Relaxed structures: InAl2N2P

One point defect at a time was put into InAl2N2P: P-on-N antisite (next to 1 Al); N vacancy (next to 3 Al and 1 In); P vacancy. The perfect cell has 24 atoms. Its lattice was held, and the atoms relaxed.

A neutral P-on-N antisite (next to 1 Al) in InAl2N2P (P3m1), 24-atom cell, relaxed in r2SCAN (VASP):
{"group": "P3m1", "cell": {"a": 6.964, "c": 8.703}, "sites": [["Al", "1a", 0, 0, 0.3619], ["Al", "1b", "1/3", "2/3", 0.6778], ["Al", "3d", 0.0027, 0.5014, 0.2985], ["Al", "3d", 0.3402, 0.1701, 0.6913], ["In", "1c", "2/3", "1/3", 0.004], ["In", "3d", 0.1778, 0.3556, 0.9867], ["N", "1c", "2/3", "1/3", 0.7549], ["N", "3d", 0.1696, 0.3393, 0.7381], ["N", "3d", 0.5001, 0.0001, 0.0862], ["P", "1a", 0, 0, 0.1028], ["P", "1b", "1/3", "2/3", 0.4125], ["P", "3d", 0.3529, 0.1764, 0.4279]]}

A neutral P-on-N antisite (next to 1 Al) in InAl2N2P (P3m1), 24-atom cell, relaxed in PBEsol (Quantum ESPRESSO):
{"group": "P3m1", "cell": {"a": 6.929, "c": 8.734}, "sites": [["Al", "1a", 0, 0, 0.3664], ["Al", "1b", "1/3", "2/3", 0.68], ["Al", "3d", 0.0034, 0.5017, 0.2951], ["Al", "3d", 0.3398, 0.1699, 0.6929], ["In", "1c", "2/3", "1/3", 0.003], ["In", "3d", 0.1771, 0.3542, 0.9853], ["N", "1c", "2/3", "1/3", 0.7562], ["N", "3d", 0.0002, 0.5001, 0.0833], ["N", "3d", 0.1689, 0.3378, 0.7383], ["P", "1a", 0, 0, 0.1072], ["P", "1b", "1/3", "2/3", 0.414], ["P", "3d", 0.357, 0.1785, 0.4295]]}

A neutral P-on-N antisite (next to 1 Al) in InAl2N2P (P3m1), 24-atom cell, relaxed in LDA (CP2K):
{"group": "P3m1", "cell": {"a": 6.898, "c": 8.659}, "sites": [["Al", "1a", 0, 0, 0.3659], ["Al", "1b", "1/3", "2/3", 0.6796], ["Al", "3d", 0.0036, 0.5018, 0.2966], ["Al", "3d", 0.3399, 0.1699, 0.6921], ["In", "1c", "2/3", "1/3", 0.0034], ["In", "3d", 0.1771, 0.3542, 0.9856], ["N", "1c", "2/3", "1/3", 0.7552], ["N", "3d", 0.0002, 0.5001, 0.085], ["N", "3d", 0.169, 0.338, 0.7374], ["P", "1a", 0, 0, 0.1068], ["P", "1b", "1/3", "2/3", 0.4136], ["P", "3d", 0.3557, 0.1778, 0.4284]]}

A neutral N vacancy (next to 3 Al and 1 In) in InAl2N2P (P3m1), 24-atom cell, relaxed in r2SCAN (VASP):
{"group": "P3m1", "cell": {"a": 6.964, "c": 8.703}, "sites": [["Al", "1a", 0, 0, 0.6852], ["Al", "1c", "2/3", "1/3", 0.3095], ["Al", "3d", 0.1693, 0.3386, 0.3009], ["Al", "3d", 0.5188, 0.0376, 0.6922], ["In", "1b", "1/3", "2/3", 0.9587], ["In", "3d", 0.3318, 0.1659, 0.0067], ["N", "1c", "2/3", "1/3", 0.0944], ["N", "3d", 0.1718, 0.3435, 0.0862], ["N", "3d", 0.3359, 0.1679, 0.7511], ["P", "1a", 0, 0, 0.4137], ["P", "3d", 0.0033, 0.5016, 0.4263]]}

A neutral N vacancy (next to 3 Al and 1 In) in InAl2N2P (P3m1), 24-atom cell, relaxed in PBEsol (Quantum ESPRESSO):
{"group": "P3m1", "cell": {"a": 6.929, "c": 8.734}, "sites": [["Al", "1b", "1/3", "2/3", 0.3072], ["Al", "1c", "2/3", "1/3", 0.6885], ["Al", "3d", 0.1838, 0.3677, 0.6953], ["Al", "3d", 0.3275, 0.1638, 0.2983], ["In", "1a", 0, 0, 0.9579], ["In", "3d", 0.5008, 0.0017, 0.0052], ["N", "1b", "1/3", "2/3", 0.0925], ["N", "3d", 0.0005, 0.5002, 0.7521], ["N", "3d", 0.3225, 0.1613, 0.0841], ["P", "1c", "2/3", "1/3", 0.4155], ["P", "3d", 0.165, 0.33, 0.4283]]}

A neutral N vacancy (next to 3 Al and 1 In) in InAl2N2P (P3m1), 24-atom cell, relaxed in LDA (CP2K):
{"group": "P3m1", "cell": {"a": 6.898, "c": 8.659}, "sites": [["Al", "1b", "1/3", "2/3", 0.3087], ["Al", "1c", "2/3", "1/3", 0.6873], ["Al", "3d", 0.1843, 0.3687, 0.6948], ["Al", "3d", 0.3271, 0.1636, 0.2992], ["In", "1a", 0, 0, 0.9554], ["In", "3d", 0.5009, 0.0018, 0.0058], ["N", "1b", "1/3", "2/3", 0.0942], ["N", "3d", 0.0013, 0.5006, 0.7516], ["N", "3d", 0.3216, 0.1608, 0.0851], ["P", "1c", "2/3", "1/3", 0.4138], ["P", "3d", 0.165, 0.33, 0.4277]]}

A neutral P vacancy in InAl2N2P (P3m1), 24-atom cell, relaxed in r2SCAN (VASP):
{"group": "P3m1", "cell": {"a": 6.964, "c": 8.703}, "sites": [["Al", "1a", 0, 0, 0.7007], ["Al", "1c", "2/3", "1/3", 0.3035], ["Al", "3d", 0.0044, 0.5022, 0.688], ["Al", "3d", 0.1501, 0.3002, 0.3051], ["In", "1b", "1/3", "2/3", 0.0086], ["In", "3d", 0.3342, 0.1671, 0.998], ["N", "1b", "1/3", "2/3", 0.7503], ["N", "1c", "2/3", "1/3", 0.0884], ["N", "3d", 0.1643, 0.3285, 0.0907], ["N", "3d", 0.3276, 0.1638, 0.7421], ["P", "3d", 0.0032, 0.5016, 0.4181]]}

A neutral P vacancy in InAl2N2P (P3m1), 24-atom cell, relaxed in PBEsol (Quantum ESPRESSO):
{"group": "P3m1", "cell": {"a": 6.929, "c": 8.734}, "sites": [["Al", "1a", 0, 0, 0.702], ["Al", "1c", "2/3", "1/3", 0.3026], ["Al", "3d", 0.0042, 0.5021, 0.6891], ["Al", "3d", 0.1485, 0.2969, 0.3044], ["In", "1b", "1/3", "2/3", 0.0084], ["In", "3d", 0.334, 0.167, 0.9973], ["N", "1b", "1/3", "2/3", 0.7518], ["N", "1c", "2/3", "1/3", 0.0868], ["N", "3d", 0.1643, 0.3287, 0.0896], ["N", "3d", 0.3282, 0.1641, 0.7428], ["P", "3d", 0.0044, 0.5022, 0.4189]]}

A neutral P vacancy in InAl2N2P (P3m1), 24-atom cell, relaxed in LDA (CP2K):
{"group": "P3m1", "cell": {"a": 6.898, "c": 8.659}, "sites": [["Al", "1a", 0, 0, 0.7012], ["Al", "1c", "2/3", "1/3", 0.3037], ["Al", "3d", 0.0042, 0.5021, 0.6884], ["Al", "3d", 0.1487, 0.2973, 0.3052], ["In", "1b", "1/3", "2/3", 0.0084], ["In", "3d", 0.3341, 0.167, 0.9972], ["N", "1b", "1/3", "2/3", 0.7509], ["N", "1c", "2/3", "1/3", 0.0882], ["N", "3d", 0.1642, 0.3285, 0.0907], ["N", "3d", 0.3282, 0.1641, 0.742], ["P", "3d", 0.004, 0.502, 0.4182]]}
